Pb5CdSn2Se8 (Cm)

The starting structure is that of PbSe (Fm-3m), with 1/4 of the Pb replaced by Sn and 1/8 of the Pb replaced by Cd in one ordered arrangement.

How was it computed?
VASP relaxed the cell in r2SCAN, with PBE PAW potentials (Se, Cd, Sn_d, Pb_d), a 450 eV cutoff, Gaussian smearing of 0.02 eV. That geometry also served for the hybrid HSE06 (VASP). A copy was also relaxed with PBEsol (GPAW).

Computing times, on virtual CPUs of a shared Intel Xeon server
Method | k-points | One run
r2SCAN (VASP) | 6×4×6 | not given
PBEsol (GPAW) | 6×4×6 | 8.9 min on 8 CPUs
SCAN (VASP) | 6×4×6 | not given
HSE06 (VASP) | 4×2×4 | not given
One run is the wall time to compute the 16-atom cell from scratch, at fixed geometry with those k-points, plus any analysis of its bands, orbitals and charges, which differs between methods.

Spin-orbit coupling is left out of the properties listed below, though the crystal holds Pb.

Where are the atoms?
Monoclinic, Cm (No. 8), with a = 28.096 Å, b = 4.302 Å, c = 7.495 Å, β = 94.9°
Se 2a (0.0619, 0, 0.680), 2a (0.5641, 0, 0.195), 2a (0.1916, 0, 0.049), 2a (0.8093, 0, 0.919), 2a (0.4343, 0, 0.821), 2a (0.6941, 0, 0.579), 2a (0.3116, 0, 0.458), 2a (0.9327, 0, 0.301)
Cd 2a (0.2515, 0, 0.751)
Sn 2a (0.3746, 0, 0.118), 2a (0.8704, 0, 0.629)
Pb 2a (0.9979, 0, 0.001), 2a (0.4991, 0, 0.496), 2a (0.1274, 0, 0.379), 2a (0.7517, 0, 0.252), 2a (0.6276, 0, 0.873)

What is known of its stability?
At 0 K, the machine-learned potential PET-OMat-S finds no imaginary vibration in a supercell of 32 atoms.

What does the calculation predict?
Property | r2SCAN | HSE06 | PBEsol
Band gap (eV) | 0.64 | 0.80 | n/a
Formation energy (eV/atom) | −0.601 | n/a | −0.493
Volume per atom (Å³) | 28.21 | n/a | 27.01
Harmonic-mean hole mass (m_e) | 0.28 | n/a | n/a

In r2SCAN the gap is indirect; the conduction edge is mainly Pb p and Se s.